Relaxed structures: TaNbSi4

In TaNbSi4, every Si atom was replaced by Al or Ge. Each began in the structure of TaNbSi4, and the atoms and the lattice relaxed within its symmetry.

TaNbAl4 (P2), relaxed in PBEsol (GPAW):
{"group": "P2", "cell": {"a": 4.949, "b": 8.768, "c": 6.911, "beta": 101.94}, "sites": [["Al", "1a", 0, 0.2102, 0], ["Al", "1a", 0, 0.8775, 0], ["Al", "1c", 0.5, 0.3773, 0], ["Al", "1c", 0.5, 0.7091, 0], ["Al", "2e", 0.2214, 0.8988, 0.6642], ["Al", "2e", 0.2239, 0.5583, 0.6698], ["Al", "2e", 0.2759, 0.0575, 0.329], ["Al", "2e", 0.2787, 0.3985, 0.3349], ["Nb", "1c", 0.5, 0.036, 0], ["Nb", "2e", 0.2214, 0.2313, 0.6582], ["Ta", "1a", 0, 0.5401, 0], ["Ta", "2e", 0.2775, 0.7305, 0.3395]]}

TaNbAl4 (P2), held on the lattice of TaNbSi4, relaxed in PBEsol (GPAW):
{"group": "P2", "cell": {"a": 4.77, "b": 8.259, "c": 6.568, "beta": 90.0}, "sites": [["Al", "1a", 0, 0.2159, 0], ["Al", "1a", 0, 0.8843, 0], ["Al", "1c", 0.5, 0.3838, 0], ["Al", "1c", 0.5, 0.7153, 0], ["Al", "2e", 0.1738, 0.0584, 0.3331], ["Al", "2e", 0.1766, 0.3917, 0.3335], ["Al", "2e", 0.3238, 0.8927, 0.6668], ["Al", "2e", 0.3257, 0.5577, 0.6666], ["Nb", "1c", 0.5, 0.045, 0], ["Nb", "2e", 0.3181, 0.2274, 0.6666], ["Ta", "1a", 0, 0.5457, 0], ["Ta", "2e", 0.1812, 0.7271, 0.3333]]}
